Relaxed structures: Co2MnSi

Films of Co2MnSi with (110) faces were cut to different thicknesses. Each has the bulk's composition, and bare surfaces. Indices refer to the conventional cell of the ordered crystal (Fm-3m). The in-plane lattice was held at the bulk's, and all atoms relaxed.

The (110) surface of Co2MnSi (Fm-3m), 3.9 Å film, spin-polarized, relaxed in PBEsol:
8
Lattice="3.9316 0 0 0 5.5602 0 0 0 14.9657" pbc="T T F"
Mn 1.966 0 6.332
Co 0 1.5 6.621
Si 1.966 2.78 6.565
Co 0 4.06 6.621
Co 1.966 1.28 8.345
Co 1.966 4.28 8.345
Si 0 0 8.4
Mn 0 2.78 8.634

The (110) surface of Co2MnSi (Fm-3m), 5.9 Å film, spin-polarized, relaxed in PBEsol:
12
Lattice="3.9316 0 0 0 5.5602 0 0 0 16.9313" pbc="T T F"
Mn 1.966 0 6.395
Si 1.966 2.78 6.526
Co 0 1.455 6.612
Co 0 4.105 6.612
Si 0 0 8.466
Co 1.966 1.368 8.466
Mn 0 2.78 8.466
Co 1.966 4.192 8.466
Co 0 1.455 10.32
Co 0 4.105 10.32
Si 1.966 2.78 10.406
Mn 1.966 0 10.536

The (110) surface of Co2MnSi (Fm-3m), 7.9 Å film, spin-polarized, relaxed in PBEsol:
16
Lattice="3.9316 0 0 0 5.5602 0 0 0 18.897" pbc="T T F"
Mn 1.966 0 6.392
Si 1.966 2.78 6.504
Co 0 1.461 6.621
Co 0 4.099 6.621
Si 0 0 8.449
Co 1.966 1.387 8.475
Mn 0 2.78 8.49
Co 1.966 4.173 8.475
Mn 1.966 0 10.407
Co 0 1.393 10.422
Si 1.966 2.78 10.448
Co 0 4.167 10.422
Co 1.966 1.319 12.276
Co 1.966 4.241 12.276
Si 0 0 12.393
Mn 0 2.78 12.505
